Relaxed structures: GaPO2S2

One point defect at a time was put into GaPO2S2: P-on-Ga antisite; Cu interstitial. The perfect cell has 36 atoms. Its lattice was held, and the atoms relaxed.

A neutral Cu interstitial in GaPO2S2 (P1), 36-atom cell, spin-polarized, relaxed in HSE06:
37
Lattice="-5.056 6.4298 -4.589 5.2403 6.1914 -4.9014 1.5028 -8.3662 -4.6438" pbc="T T T"
S 1.911 5.433 -12.146
O 1.237 8.643 -10.501
O 3.367 3.559 -10.439
P 2.045 4.316 -10.426
P 4.081 -0.73 -10.326
O 0.903 3.301 -10.303
Ga -0.728 3.092 -9.495
Ga 4.531 2.638 -9.303
S -1.471 0.992 -9.161
S 1.879 5.689 -8.924
S -0.341 10.556 -8.835
S 3.967 0.567 -8.715
S 0.979 -1.137 -7.5
S 4.383 3.915 -7.423
S -0.956 4.017 -7.444
Cu -1.028 -0.195 -7.246
S 1.84 8.68 -7.242
O 1.041 2.325 -6.07
O 3.14 -2.438 -6.038
P -0.443 2.699 -5.961
O -1.141 7.455 -5.991
P -2.581 7.923 -5.963
O -1.315 1.412 -5.885
O 4.023 7.16 -5.906
P 1.683 -2.023 -5.806
P 4.89 2.793 -5.814
O -3.494 6.745 -5.582
O 3.897 1.65 -5.545
O 0.88 -3.237 -5.326
O 1.707 6.449 -5.274
Ga -0.152 6.058 -5.005
Ga 2.187 1.414 -4.894
Ga -5.038 6.426 -4.598
Ga -2.69 1.696 -4.46
S 1.51 -0.636 -4.301
S -1.055 3.657 -4.29
S 1.869 2.571 -2.978

A neutral Cu interstitial in GaPO2S2 (P1), 36-atom cell, spin-polarized, relaxed in PBEsol:
37
Lattice="-5.0149 6.3281 -4.558 5.195 6.131 -4.8129 1.4357 -8.2428 -4.5647" pbc="T T T"
Ga 1.639 4.193 -13.906
S 1.863 5.423 -11.948
O 1.265 8.531 -10.383
O 3.351 3.499 -10.313
P 2.014 4.254 -10.252
O 0.885 3.195 -10.174
P 3.977 -0.718 -10.125
Ga -0.781 3.071 -9.413
S -1.568 0.991 -9.054
Ga 4.468 2.592 -9.113
S 1.83 5.591 -8.72
S -0.354 10.388 -8.646
S 3.886 0.539 -8.469
S 0.851 -1.066 -7.419
S -1.056 4.028 -7.384
S 4.31 3.919 -7.275
Cu -1.108 -0.111 -7.18
S 1.787 8.634 -7.07
O 1.075 2.395 -6.081
O 3.084 -2.351 -6.036
O -1.111 7.343 -5.997
P -0.431 2.724 -5.929
P -2.575 7.79 -5.935
O -1.251 1.397 -5.793
O 3.998 7.062 -5.831
P 1.607 -1.985 -5.743
P 4.858 2.762 -5.693
O -3.445 6.568 -5.542
O 3.889 1.573 -5.441
O 0.867 -3.252 -5.254
O 1.687 6.293 -5.182
Ga 2.139 1.42 -4.857
Ga -0.188 5.97 -4.921
Ga -2.657 1.659 -4.343
S 1.409 -0.603 -4.23
S -1.026 3.732 -4.246
S 1.769 2.565 -2.949

A neutral Cu interstitial in GaPO2S2 (P1), 36-atom cell, spin-polarized, relaxed in r2SCAN:
37
Lattice="-5.0009 6.3935 -4.6043 5.1865 6.1905 -4.8737 1.442 -8.3033 -4.5882" pbc="T T T"
S 1.848 5.464 -12.065
O 1.25 8.639 -10.459
O 3.358 3.602 -10.383
P 2.016 4.331 -10.353
P 3.994 -0.676 -10.224
O 0.903 3.277 -10.238
Ga -0.757 3.095 -9.488
Ga -3.536 -1.919 -9.176
Ga 4.474 2.658 -9.218
S -1.494 1.003 -9.129
S 1.819 5.695 -8.845
S -0.364 10.532 -8.781
S 3.871 0.61 -8.597
S 0.872 -1.127 -7.486
S 4.327 3.949 -7.354
S -1.046 4.017 -7.448
Cu -1.079 -0.128 -7.231
S 1.792 8.693 -7.168
O 3.098 -2.388 -6.055
O 1.042 2.387 -6.098
P -0.454 2.725 -5.969
O -1.101 7.406 -6.045
P -2.551 7.861 -5.99
O -1.285 1.411 -5.85
O 4.006 7.173 -5.877
P 1.629 -2.006 -5.8
P 4.84 2.812 -5.753
O -3.433 6.662 -5.584
O 3.863 1.646 -5.496
O 0.873 -3.245 -5.292
O 1.706 6.411 -5.239
Ga -0.154 6.024 -5.011
Ga 2.134 1.435 -4.896
Ga -2.657 1.696 -4.398
S 1.43 -0.602 -4.309
S -1.057 3.711 -4.294
S 1.783 2.551 -2.966

A neutral Cu interstitial in GaPO2S2 (P1), 36-atom cell, spin-polarized, relaxed in r2SCAN+rVV10:
37
Lattice="-4.9492 6.3 -4.6154 5.1555 6.1798 -4.7993 1.3297 -8.185 -4.4973" pbc="T T T"
S 1.733 5.483 -11.9
O 1.248 8.602 -10.358
O 3.324 3.658 -10.258
P 1.955 4.336 -10.206
P 3.892 -0.585 -10.059
O 0.89 3.232 -10.085
Ga -0.805 3.071 -9.416
Ga -3.587 -1.898 -9.082
Ga 4.415 2.697 -9.085
S -1.575 1.002 -9.038
S 1.722 5.681 -8.687
S -0.404 10.456 -8.676
S 3.759 0.678 -8.419
S 0.802 -1.079 -7.435
S -1.164 3.986 -7.385
S 4.271 4.003 -7.233
Cu -1.159 -0.124 -7.149
S 1.769 8.696 -7.056
O 1.005 2.403 -6.09
O -1.06 7.329 -6.087
O 3.047 -2.328 -6.022
P -2.519 7.753 -5.997
P -0.493 2.722 -5.919
P 1.57 -1.969 -5.765
O -1.291 1.39 -5.753
O 4.026 7.182 -5.818
P 4.778 2.848 -5.645
O -3.36 6.529 -5.571
O 3.819 1.661 -5.413
O 0.835 -3.223 -5.258
O 1.747 6.354 -5.199
Ga -0.12 5.953 -5.041
Ga 2.074 1.453 -4.867
S 1.358 -0.574 -4.269
Ga -2.671 1.669 -4.33
S -1.059 3.724 -4.244
S 1.69 2.539 -2.929
